Y4AlSe2 (Cmcm)

The starting structure is a calculated one from the Alexandria database (agm006050977).

Method
r2SCAN: meta-GGA DFT (our DFT code), gave the structure
HSE06: hybrid DFT (our DFT code), at the r2SCAN geometry
PBEsol: plane-wave DFT (our DFT code), relaxed for itself
MACE-MPA-0: machine-learned potential, relaxed for itself

Computing times, on virtual CPUs of a shared AMD EPYC server
Method | k-points | One run
r2SCAN (our DFT code) | 9×9×3 | 97 s on 2 CPUs
r2SCAN (VASP) | 9×9×3 | not given
PBEsol (our DFT code) | 9×9×3 | 2 min on 1 CPU
r2SCAN+SOC (our DFT code) | 9×9×3 | 1.9 min on 6 CPUs
HSE06 (our DFT code) | 9×9×3 | 84 s on 16 CPUs
HISS (our DFT code) | 9×9×3 | 80 s on 16 CPUs
MACE-MPA-0 | n/a | under 1 s on 1 CPU
One run is the wall time to compute the 14-atom cell from scratch, at fixed geometry with those k-points, plus any analysis of its bands, orbitals and charges, which differs between methods.

HSE06 tends to make a metal's bands too wide and its moments too large, so a GGA is often nearer to measurement. The density of states is a broadened average over interpolated bands, and can be 20% or more from the value at the Fermi level itself.

Structure
The crystal is orthorhombic (Cmcm). Its primitive cell in extended XYZ format, in Å:
14
Lattice="2.0034 -6.6866 0 2.0034 6.6866 0 0 0 13.8146" pbc="T T T"
Al 2.003 -5.291 3.454
Al 2.003 5.291 10.361
Se 2.003 -1.843 0.819
Se 2.003 1.843 12.996
Se 2.003 1.843 7.726
Se 2.003 -1.843 6.089
Y 0 0 0
Y 0 0 6.907
Y 2.003 -0.851 3.454
Y 2.003 0.851 10.361
Y 2.003 -3.011 8.638
Y 2.003 3.011 5.177
Y 2.003 3.011 1.73
Y 2.003 -3.011 12.084

Stability
At 0 K, PBEsol finds a vibration that is very soft or unstable.

Properties
Property | r2SCAN | HSE06 | PBEsol | MACE-MPA-0
Formation energy (eV/atom) | −1.307 | n/a | −1.180 | −1.133
Volume per atom (Å³) | 26.44 | n/a | 25.46 | 26.44
Bulk modulus (GPa) | n/a | n/a | 71 | 70
Density of states within 0.4 eV of E_F (states/eV per atom) | 0.64 | 0.55 | 0.68 | n/a
Shear modulus (GPa) | n/a | n/a | 30 | 28
Debye temperature from elasticity (K) | n/a | n/a | 275 | 269

It has no band gap in r2SCAN, and the states at the Fermi level are mainly Y d. It has none in HSE06 or HISS either.